Relaxed structures: Hf2FeCu

One point defect at a time was put into Hf2FeCu: Hf-on-Fe antisite; Cu vacancy; Cu-on-Hf antisite. The perfect cell has 32 atoms. Its lattice was held, and the atoms relaxed.

Hf2FeCu (Fm-3m), spin-polarized, relaxed in PBEsol:
{"group": "Fm-3m", "cell": {"a": 6.3}, "sites": [["Cu", "4b", 0, 0, 0.5], ["Fe", "4a", 0, 0, 0], ["Hf", "8c", 0.25, 0.25, 0.25]]}

A neutral Hf-on-Fe antisite in Hf2FeCu (Fm-3m), 32-atom cell, spin-polarized, relaxed in r2SCAN:
{"group": "Fm-3m", "cell": {"a": 12.763}, "sites": [["Cu", "8c", 0.25, 0.25, 0.25], ["Cu", "24e", 0, 0, 0.2431], ["Fe", "4b", 0, 0, 0.5], ["Fe", "24d", 0, 0.25, 0.25], ["Hf", "4a", 0, 0, 0], ["Hf", "32f", 0.123, 0.123, 0.377], ["Hf", "32f", 0.1303, 0.1303, 0.1303]]}

A neutral Hf-on-Fe antisite in Hf2FeCu (Fm-3m), 32-atom cell, spin-polarized, relaxed in PBEsol:
{"group": "Fm-3m", "cell": {"a": 12.6}, "sites": [["Cu", "8c", 0.25, 0.25, 0.25], ["Cu", "24e", 0, 0, 0.2444], ["Fe", "4b", 0, 0, 0.5], ["Fe", "24d", 0, 0.25, 0.25], ["Hf", "4a", 0, 0, 0], ["Hf", "32f", 0.1232, 0.1232, 0.3768], ["Hf", "32f", 0.1297, 0.1297, 0.1297]]}

A neutral Cu vacancy in Hf2FeCu (Fm-3m), 32-atom cell, spin-polarized, relaxed in r2SCAN:
{"group": "Fm-3m", "cell": {"a": 12.763}, "sites": [["Cu", "4a", 0, 0, 0], ["Cu", "24d", 0, 0.25, 0.25], ["Fe", "8c", 0.25, 0.25, 0.25], ["Fe", "24e", 0, 0, 0.2481], ["Hf", "32f", 0.122, 0.122, 0.378], ["Hf", "32f", 0.1257, 0.1257, 0.1257]]}

A neutral Cu vacancy in Hf2FeCu (Fm-3m), 32-atom cell, spin-polarized, relaxed in PBEsol:
{"group": "Fm-3m", "cell": {"a": 12.6}, "sites": [["Cu", "4a", 0, 0, 0], ["Cu", "24d", 0, 0.25, 0.25], ["Fe", "8c", 0.25, 0.25, 0.25], ["Fe", "24e", 0, 0, 0.248], ["Hf", "32f", 0.1216, 0.1216, 0.3784], ["Hf", "32f", 0.1258, 0.1258, 0.1258]]}

A neutral Cu-on-Hf antisite in Hf2FeCu (Fm-3m), 32-atom cell, spin-polarized, relaxed in r2SCAN:
{"group": "F-43m", "cell": {"a": 12.763}, "sites": [["Cu", "4a", 0, 0, 0], ["Cu", "16e", 0.1223, 0.1223, 0.3777], ["Cu", "16e", 0.1226, 0.1226, 0.8774], ["Fe", "16e", 0.1244, 0.1244, 0.6244], ["Fe", "16e", 0.1263, 0.1263, 0.1263], ["Hf", "4b", 0, 0, 0.5], ["Hf", "4c", 0.25, 0.25, 0.25], ["Hf", "4d", 0.25, 0.25, 0.75], ["Hf", "24f", 0, 0, 0.2442], ["Hf", "24g", 0.0023, 0.25, 0.25]]}

A neutral Cu-on-Hf antisite in Hf2FeCu (Fm-3m), 32-atom cell, spin-polarized, relaxed in PBEsol:
{"group": "F-43m", "cell": {"a": 12.6}, "sites": [["Cu", "4a", 0, 0, 0], ["Cu", "16e", 0.1215, 0.1215, 0.3785], ["Cu", "16e", 0.1227, 0.1227, 0.8773], ["Fe", "16e", 0.1245, 0.1245, 0.6245], ["Fe", "16e", 0.1292, 0.1292, 0.1292], ["Hf", "4b", 0, 0, 0.5], ["Hf", "4c", 0.25, 0.25, 0.25], ["Hf", "4d", 0.25, 0.25, 0.75], ["Hf", "24f", 0, 0, 0.2414], ["Hf", "24g", 0.0024, 0.25, 0.25]]}
